Relaxed structures: ScVO4

Biaxial strain was applied to ScVO4 in the (001) plane. Positive strain is tensile. The atoms and the rest of the lattice relaxed, so that the only stress is the imposed one.

ScVO4 (I41/amd), +1% biaxial strain in the (001) plane, relaxed in HSE06 (VASP):
{"group": "I4_1/amd", "origin": 2, "cell": {"a": 6.857, "c": 6.069}, "sites": [["O", "16h", 0, 0.0593, 0.6969], ["Sc", "4b", 0, 0.25, 0.375], ["V", "4a", 0, 0.25, 0.875]]}

ScVO4 (I41/amd), +1% biaxial strain in the (001) plane, relaxed in PBEsol (Quantum ESPRESSO):
{"group": "I4_1/amd", "origin": 2, "cell": {"a": 6.84, "c": 6.036}, "sites": [["O", "16h", 0, 0.0576, 0.6951], ["Sc", "4b", 0, 0.25, 0.375], ["V", "4a", 0, 0.25, 0.875]]}

ScVO4 (I41/amd), +1% biaxial strain in the (001) plane, relaxed in r2SCAN (VASP):
{"group": "I4_1/amd", "origin": 2, "cell": {"a": 6.866, "c": 6.091}, "sites": [["O", "16h", 0, 0.0582, 0.6961], ["Sc", "4b", 0, 0.25, 0.375], ["V", "4a", 0, 0.25, 0.875]]}

ScVO4 (I41/amd), +2% biaxial strain in the (001) plane, relaxed in HSE06 (VASP):
{"group": "I4_1/amd", "origin": 2, "cell": {"a": 6.925, "c": 6.032}, "sites": [["O", "16h", 0, 0.0607, 0.696], ["Sc", "4b", 0, 0.25, 0.375], ["V", "4a", 0, 0.25, 0.875]]}

ScVO4 (I41/amd), +2% biaxial strain in the (001) plane, relaxed in PBEsol (Quantum ESPRESSO):
{"group": "I4_1/amd", "origin": 2, "cell": {"a": 6.908, "c": 5.999}, "sites": [["O", "16h", 0, 0.0589, 0.6944], ["Sc", "4b", 0, 0.25, 0.375], ["V", "4a", 0, 0.25, 0.875]]}

ScVO4 (I41/amd), +2% biaxial strain in the (001) plane, relaxed in r2SCAN (VASP):
{"group": "I4_1/amd", "origin": 2, "cell": {"a": 6.934, "c": 6.054}, "sites": [["O", "16h", 0, 0.0595, 0.6953], ["Sc", "4b", 0, 0.25, 0.375], ["V", "4a", 0, 0.25, 0.875]]}

ScVO4 (I41/amd), +3% biaxial strain in the (001) plane, relaxed in HSE06 (VASP):
{"group": "I4_1/amd", "origin": 2, "cell": {"a": 6.992, "c": 5.999}, "sites": [["O", "16h", 0, 0.0622, 0.6951], ["Sc", "4b", 0, 0.25, 0.375], ["V", "4a", 0, 0.25, 0.875]]}

ScVO4 (I41/amd), +3% biaxial strain in the (001) plane, relaxed in PBEsol (Quantum ESPRESSO):
{"group": "I4_1/amd", "origin": 2, "cell": {"a": 6.976, "c": 5.966}, "sites": [["O", "16h", 0, 0.0603, 0.6935], ["Sc", "4b", 0, 0.25, 0.375], ["V", "4a", 0, 0.25, 0.875]]}

ScVO4 (I41/amd), +3% biaxial strain in the (001) plane, relaxed in r2SCAN (VASP):
{"group": "I4_1/amd", "origin": 2, "cell": {"a": 7.002, "c": 6.021}, "sites": [["O", "16h", 0, 0.0609, 0.6945], ["Sc", "4b", 0, 0.25, 0.375], ["V", "4a", 0, 0.25, 0.875]]}

ScVO4 (I41/amd), +3% biaxial strain in the (001) plane, other dimensions held, relaxed in HSE06 (VASP):
{"group": "I4_1/amd", "origin": 2, "cell": {"a": 6.992, "c": 6.11}, "sites": [["O", "16h", 0, 0.0623, 0.6966], ["Sc", "4b", 0, 0.25, 0.375], ["V", "4a", 0, 0.25, 0.875]]}

ScVO4 (I41/amd), +3% biaxial strain in the (001) plane, other dimensions held, relaxed in PBEsol (Quantum ESPRESSO):
{"group": "I4_1/amd", "origin": 2, "cell": {"a": 6.976, "c": 6.077}, "sites": [["O", "16h", 0, 0.0604, 0.6949], ["Sc", "4b", 0, 0.25, 0.375], ["V", "4a", 0, 0.25, 0.875]]}

ScVO4 (I41/amd), +3% biaxial strain in the (001) plane, other dimensions held, relaxed in r2SCAN (VASP):
{"group": "I4_1/amd", "origin": 2, "cell": {"a": 7.002, "c": 6.132}, "sites": [["O", "16h", 0, 0.061, 0.6959], ["Sc", "4b", 0, 0.25, 0.375], ["V", "4a", 0, 0.25, 0.875]]}
